Relaxed structures: CuMn5S8

In CuMn5S8, one Mn atom in 10 (4-fold site) was replaced by Al, Ge or Cd. All runs used one cell of 28 atoms, in which the atoms and the lattice relaxed.

CuMn5S8 (I-4m2), spin-polarized, relaxed in PBEsol:
{"group": "I-4m2", "cell": {"a": 6.746, "c": 9.534}, "sites": [["Cu", "2a", 0, 0, 0], ["Mn", "2d", 0, 0.5, 0.75], ["Mn", "8i", 0, 0.2536, 0.3733], ["S", "8i", 0, 0.2308, 0.6156], ["S", "8i", 0, 0.2684, 0.1341]]}

Al substituting for Mn (4-fold site) in CuMn5S8 (I-4m2), 1 in 10, spin-polarized, relaxed in PBEsol:
{"group": "P-4m2", "cell": {"a": 6.761, "c": 9.561}, "sites": [["Al", "1a", 0, 0, 0], ["Cu", "2g", 0, 0.5, 0.2506], ["Mn", "1c", 0.5, 0.5, 0.5], ["Mn", "4j", 0, 0.2436, 0.6208], ["Mn", "4k", 0.2605, 0.5, 0.8793], ["S", "4j", 0, 0.2321, 0.3843], ["S", "4j", 0, 0.2726, 0.8644], ["S", "4k", 0.2294, 0.5, 0.636], ["S", "4k", 0.2677, 0.5, 0.1165]]}

Al substituting for Mn (4-fold site) in CuMn5S8 (I-4m2), 1 in 10, spin-polarized, relaxed in r2SCAN (doubtful):
{"group": "P-4m2", "cell": {"a": 7.106, "c": 10.037}, "sites": [["Al", "1a", 0, 0, 0], ["Cu", "2g", 0, 0.5, 0.2522], ["Mn", "1c", 0.5, 0.5, 0.5], ["Mn", "4j", 0, 0.2468, 0.6237], ["Mn", "4k", 0.2563, 0.5, 0.8786], ["S", "4j", 0, 0.2375, 0.3817], ["S", "4j", 0, 0.2612, 0.8713], ["S", "4k", 0.2302, 0.5, 0.6378], ["S", "4k", 0.2612, 0.5, 0.1195]]}

Ge substituting for Mn (4-fold site) in CuMn5S8 (I-4m2), 1 in 10, spin-polarized, relaxed in PBEsol:
{"group": "P-4m2", "cell": {"a": 6.767, "c": 9.557}, "sites": [["Cu", "2g", 0, 0.5, 0.2504], ["Ge", "1a", 0, 0, 0], ["Mn", "1c", 0.5, 0.5, 0.5], ["Mn", "4j", 0, 0.2427, 0.6204], ["Mn", "4k", 0.2619, 0.5, 0.8801], ["S", "4j", 0, 0.2319, 0.3841], ["S", "4j", 0, 0.28, 0.8619], ["S", "4k", 0.2287, 0.5, 0.6361], ["S", "4k", 0.2679, 0.5, 0.1168]]}

Ge substituting for Mn (4-fold site) in CuMn5S8 (I-4m2), 1 in 10, spin-polarized, relaxed in r2SCAN (doubtful):
{"group": "P-4m2", "cell": {"a": 7.086, "c": 10.183}, "sites": [["Cu", "2g", 0, 0.5, 0.2527], ["Ge", "1a", 0, 0, 0], ["Mn", "1c", 0.5, 0.5, 0.5], ["Mn", "4j", 0, 0.2468, 0.6204], ["Mn", "4k", 0.2607, 0.5, 0.8798], ["S", "4j", 0, 0.2381, 0.3807], ["S", "4j", 0, 0.2582, 0.8717], ["S", "4k", 0.2309, 0.5, 0.6414], ["S", "4k", 0.2575, 0.5, 0.118]]}

Cd substituting for Mn (4-fold site) in CuMn5S8 (I-4m2), 1 in 10, spin-polarized, relaxed in PBEsol:
{"group": "P-4m2", "cell": {"a": 6.816, "c": 9.626}, "sites": [["Cd", "1a", 0, 0, 0], ["Cu", "2g", 0, 0.5, 0.2484], ["Mn", "1c", 0.5, 0.5, 0.5], ["Mn", "4j", 0, 0.2471, 0.6178], ["Mn", "4k", 0.2599, 0.5, 0.8743], ["S", "4j", 0, 0.2295, 0.3816], ["S", "4j", 0, 0.2861, 0.8543], ["S", "4k", 0.2302, 0.5, 0.6314], ["S", "4k", 0.2666, 0.5, 0.1136]]}

Cd substituting for Mn (4-fold site) in CuMn5S8 (I-4m2), 1 in 10, spin-polarized, relaxed in r2SCAN (doubtful):
{"group": "P-4m2", "cell": {"a": 7.13, "c": 10.111}, "sites": [["Cd", "1a", 0, 0, 0], ["Cu", "2g", 0, 0.5, 0.2519], ["Mn", "1c", 0.5, 0.5, 0.5], ["Mn", "4j", 0, 0.25, 0.6194], ["Mn", "4k", 0.2577, 0.5, 0.873], ["S", "4j", 0, 0.2353, 0.382], ["S", "4j", 0, 0.2787, 0.8566], ["S", "4k", 0.2303, 0.5, 0.6304], ["S", "4k", 0.262, 0.5, 0.1187]]}
